Relaxed structures: Hf3TiO8

One point defect at a time was put into Hf3TiO8: O vacancy (4-fold site); O vacancy (3-fold site); Ti-on-Hf antisite (8-fold site). The perfect cell has 24 atoms. Its lattice was held, and the atoms relaxed.

A neutral O vacancy (3-fold site) in Hf3TiO8 (I-42m), 24-atom cell, relaxed in PBEsol (VASP):
23
Lattice="3.5246 0 5.1469 -3.5246 0 5.1469 0 -7.0491 0" pbc="T T T"
Hf -0.006 -3.576 0.032
O 0.311 -1.78 0.886
O -0.293 -5.309 1.018
Hf -1.762 -5.302 2.604
Ti -1.762 -1.741 2.631
Ti 1.762 -5.371 2.653
O -0.084 -1.562 3.477
O 0.138 -5.315 3.596
O -1.762 -3.667 4.127
O -1.762 -6.762 4.203
O 1.762 -3.259 4.175
Hf 0.069 -0.009 5.104
Hf 3.455 -0.009 5.104
Hf 0.006 -3.576 5.179
O -0.311 -1.78 6.033
O 0.293 -5.309 6.165
O 1.762 -0.235 6.657
O -1.762 -3.745 6.753
O 1.762 -3.32 6.778
O -1.762 -6.917 6.875
Hf -1.762 -1.83 7.643
O 0.084 -1.562 8.624
O -0.138 -5.315 8.743

A neutral Ti-on-Hf antisite (8-fold site) in Hf3TiO8 (I-42m), 24-atom cell, relaxed in PBEsol (VASP):
{"group": "Amm2", "cell": {"a": 7.049, "b": 7.049, "c": 10.294}, "sites": [["Hf", "2a", 0, 0, 0.0006], ["Hf", "8f", 0.2522, 0.2487, 0.7499], ["O", "4c", 0.2127, 0, 0.1552], ["O", "4c", 0.2315, 0, 0.4114], ["O", "4c", 0.2757, 0, 0.9052], ["O", "4c", 0.2989, 0, 0.655], ["O", "4d", 0, 0.2132, 0.8455], ["O", "4d", 0, 0.2238, 0.5948], ["O", "4e", 0.5, 0.2022, 0.3444], ["O", "4e", 0.5, 0.2304, 0.089], ["Ti", "2a", 0, 0, 0.4993], ["Ti", "2b", 0.5, 0, 0.0005], ["Ti", "2b", 0.5, 0, 0.499]]}
